Orthorhombic LuAlC from first principles

This crystal was built from YAlC (Cmcm) by replacing Y by Lu.

How was it computed?
Structure relaxed by r2SCAN in our DFT code. Relaxed separately: PBEsol (our DFT code) and the machine-learned potential PET-MAD-S 1.6.

Computing times, on virtual CPUs of a shared AMD EPYC server
Method | k-points | One run
r2SCAN (our DFT code) | 12×12×8 | 62 s on 1 CPU
r2SCAN (VASP) | 12×12×8 | not given
PBEsol (our DFT code) | 12×12×8 | 54 s on 1 CPU
r2SCAN+SOC (our DFT code) | 12×12×8 | 76 s on 2 CPUs
rMS-RPBEl (VASP) | 12×12×8 | not given
HSE06 (our DFT code) | 10×10×7 | 35 s on 8 CPUs
HISS (our DFT code) | 10×10×7 | 33 s on 8 CPUs
PET-MAD-S 1.6 | n/a | under 1 s on 1 CPU
One run is the wall time to compute the 6-atom cell from scratch, at fixed geometry with those k-points, plus any analysis of its bands, orbitals and charges, which differs between methods.

The formation energy's elemental references include diamond-cubic C. The density of states is a broadened average over interpolated bands, and can be 20% or more from the value at the Fermi level itself.

Where are the atoms?
The crystal is orthorhombic (Cmcm). Its primitive cell in POSCAR format:
LuAlC
1.0
1.6667 -5.6452 0
1.6667 5.6452 0
0 0 4.8863
C Al Lu
2 2 2
Direct
0.1744 0.8256 0.75
0.8256 0.1744 0.25
0.5686 0.4314 0.75
0.4314 0.5686 0.25
0.8238 0.1762 0.75
0.1762 0.8238 0.25

What does the calculation predict?
Property | r2SCAN | PBEsol | PET-MAD-S 1.6
Formation energy (eV/atom) | −0.606 | −0.487 | −0.585
Volume per atom (Å³) | 15.32 | 14.98 | 15.19
Bulk modulus (GPa) | n/a | n/a | 102
Density of states at E_F (states/eV per atom) | 0.11 | 0.12 | n/a
Highest phonon at Γ (cm⁻¹) | n/a | 631 | 627

It has no band gap in r2SCAN, and the states at the Fermi level are mainly Lu d and C p. It has none in HSE06 or HISS either.

What is known of its stability?
At 0 K, PBEsol finds no imaginary vibration at the zone centre.